Relaxed structures: Sn4PbGeS2Te4

In Sn4PbGeS2Te4, every Ge atom was replaced by Zn, Cd or Hg. Each began in the structure of Sn4PbGeS2Te4, and the atoms and the lattice relaxed within its symmetry.

Sn4PbGeS2Te4 (Cm), relaxed in N12 (VASP):
{"group": "Cm", "cell": {"a": 22.114, "b": 4.296, "c": 7.887, "beta": 109.53}, "sites": [["Ge", "2a", 0.2565, 0.5, 0.7311], ["Pb", "2a", 0.2607, 0, 0.2417], ["S", "2a", 0.3296, 0.5, 0.5698], ["S", "2a", 0.3401, 0, 0.9939], ["Sn", "2a", 0.0792, 0, 0.7181], ["Sn", "2a", 0.0838, 0.5, 0.246], ["Sn", "2a", 0.4009, 0, 0.741], ["Sn", "2a", 0.4016, 0.5, 0.1884], ["Te", "2a", 0.1721, 0.5, 0.0239], ["Te", "2a", 0.1804, 0, 0.5305], ["Te", "2a", 0.495, 0, 0.5018], ["Te", "2a", 0.5, 0.5, 0.0137]]}

Sn4ZnPbS2Te4 (Cm), relaxed in r2SCAN (our DFT code):
{"group": "Cm", "cell": {"a": 24.322, "b": 4.329, "c": 7.46, "beta": 105.34}, "sites": [["Pb", "2a", 0.2633, 0, 0.2357], ["S", "2a", 0.3151, 0.5, 0.6154], ["S", "2a", 0.3596, 0, 0.061], ["Sn", "2a", 0.0707, 0.5, 0.2106], ["Sn", "2a", 0.0904, 0, 0.7281], ["Sn", "2a", 0.3808, 0, 0.7385], ["Sn", "2a", 0.416, 0.5, 0.2413], ["Te", "2a", 0.0163, 0.5, 0.5185], ["Te", "2a", 0.1716, 0, 0.4889], ["Te", "2a", 0.1968, 0.5, 0.9893], ["Te", "2a", 0.4931, 0.5, 0.0006], ["Zn", "2a", 0.2262, 0.5, 0.6721]]}

Sn4CdPbS2Te4 (Cm), relaxed in r2SCAN (our DFT code):
{"group": "Cm", "cell": {"a": 23.253, "b": 4.372, "c": 7.741, "beta": 106.4}, "sites": [["Cd", "2a", 0.2369, 0.5, 0.7108], ["Pb", "2a", 0.2608, 0, 0.2503], ["S", "2a", 0.3288, 0.5, 0.596], ["S", "2a", 0.3506, 0, 0.0225], ["Sn", "2a", 0.0762, 0.5, 0.2348], ["Sn", "2a", 0.0811, 0, 0.7185], ["Sn", "2a", 0.394, 0, 0.7448], ["Sn", "2a", 0.4073, 0.5, 0.2045], ["Te", "2a", 0.0057, 0.5, 0.5049], ["Te", "2a", 0.1713, 0, 0.496], ["Te", "2a", 0.1881, 0.5, 0.009], ["Te", "2a", 0.4992, 0.5, 0.0079]]}

Sn4HgPbS2Te4 (Cm), relaxed in N12 (VASP):
{"group": "Cm", "cell": {"a": 23.413, "b": 4.354, "c": 7.589, "beta": 105.62}, "sites": [["Hg", "2a", 0.2323, 0.5, 0.7], ["Pb", "2a", 0.2614, 0, 0.2435], ["S", "2a", 0.3269, 0.5, 0.6006], ["S", "2a", 0.3562, 0, 0.0456], ["Sn", "2a", 0.0744, 0.5, 0.2302], ["Sn", "2a", 0.0834, 0, 0.7155], ["Sn", "2a", 0.3914, 0, 0.7504], ["Sn", "2a", 0.413, 0.5, 0.2196], ["Te", "2a", 0.0077, 0.5, 0.511], ["Te", "2a", 0.1667, 0, 0.4747], ["Te", "2a", 0.1879, 0.5, 0.0066], ["Te", "2a", 0.4987, 0.5, 0.0023]]}

Sn4HgPbS2Te4 (Cm), relaxed in r2SCAN (our DFT code):
{"group": "Cm", "cell": {"a": 23.44, "b": 4.381, "c": 7.672, "beta": 106.01}, "sites": [["Hg", "2a", 0.2355, 0.5, 0.7135], ["Pb", "2a", 0.2613, 0, 0.2502], ["S", "2a", 0.3265, 0.5, 0.5977], ["S", "2a", 0.3534, 0, 0.0317], ["Sn", "2a", 0.0768, 0.5, 0.2335], ["Sn", "2a", 0.0817, 0, 0.7167], ["Sn", "2a", 0.3928, 0, 0.746], ["Sn", "2a", 0.4098, 0.5, 0.2104], ["Te", "2a", 0.0072, 0.5, 0.5058], ["Te", "2a", 0.1681, 0, 0.482], ["Te", "2a", 0.1882, 0.5, 0.0085], ["Te", "2a", 0.4987, 0.5, 0.004]]}
